Relaxed structures: Ga2Al2AsSb3

The As and Sb atoms of Ga2Al2AsSb3 were arranged in different patterns on the sites that they share. All patterns used one cell of 16 atoms with 8 of these sites, and the atoms and the lattice relaxed.

Ga2Al2AsSb3 (Pmm2), Pmm2 order, relaxed in HSE06 (VASP):
{"group": "Pmm2", "cell": {"a": 4.27, "b": 8.541, "c": 6.027}, "sites": [["Al", "2g", 0, 0.2646, 0.9905], ["As", "1b", 0, 0.5, 0.7504], ["Ga", "1c", 0.5, 0, 0.4925], ["Ga", "1d", 0.5, 0.5, 0.5238], ["Sb", "1a", 0, 0, 0.7505], ["Sb", "2h", 0.5, 0.2575, 0.2509]]}

Ga2Al2AsSb3 (Pmm2), Pmm2 order, relaxed in PBEsol (VASP):
{"group": "Pmm2", "cell": {"a": 4.263, "b": 8.536, "c": 6.007}, "sites": [["Al", "2g", 0, 0.2649, 0.9903], ["As", "1b", 0, 0.5, 0.7491], ["Ga", "1c", 0.5, 0, 0.4926], ["Ga", "1d", 0.5, 0.5, 0.5239], ["Sb", "1a", 0, 0, 0.7502], ["Sb", "2h", 0.5, 0.2574, 0.2519]]}

Ga2Al2AsSb3 (Fmm2), Amm2 order, relaxed in HSE06 (VASP):
{"group": "Fmm2", "cell": {"a": 8.538, "b": 8.538, "c": 12.049}, "sites": [["Al", "8d", 0.2361, 0, 0.9952], ["As", "4a", 0, 0, 0.8747], ["Ga", "8c", 0, 0.238, 0.7544], ["Sb", "4a", 0, 0, 0.3755], ["Sb", "8b", 0.25, 0.25, 0.1253]]}

Ga2Al2AsSb3 (Pmm2), Pm order, relaxed in HSE06 (VASP):
{"group": "Pmm2", "cell": {"a": 4.267, "b": 8.547, "c": 6.03}, "sites": [["Al", "1a", 0, 0, 0.0266], ["Al", "1b", 0, 0.5, 0.9911], ["As", "1c", 0.5, 0, 0.2495], ["Ga", "2h", 0.5, 0.2364, 0.4913], ["Sb", "1d", 0.5, 0.5, 0.2509], ["Sb", "2g", 0, 0.2416, 0.7496]]}

Ga2Al2AsSb3 (Pmm2), Pm order, relaxed in PBEsol (VASP):
{"group": "Pmm2", "cell": {"a": 4.261, "b": 8.536, "c": 6.008}, "sites": [["Al", "1a", 0, 0, 0.0275], ["Al", "1b", 0, 0.5, 0.9907], ["As", "1c", 0.5, 0, 0.2499], ["Ga", "2h", 0.5, 0.2363, 0.4912], ["Sb", "1d", 0.5, 0.5, 0.252], ["Sb", "2g", 0, 0.2413, 0.7487]]}

Ga2Al2AsSb3 (Pmm2), Pm order, relaxed in r2SCAN (VASP):
{"group": "Pmm2", "cell": {"a": 4.268, "b": 8.557, "c": 6.025}, "sites": [["Al", "1a", 0, 0, 0.0274], ["Al", "1b", 0, 0.5, 0.9908], ["As", "1c", 0.5, 0, 0.2495], ["Ga", "2h", 0.5, 0.2362, 0.4911], ["Sb", "1d", 0.5, 0.5, 0.2513], ["Sb", "2g", 0, 0.2414, 0.7493]]}
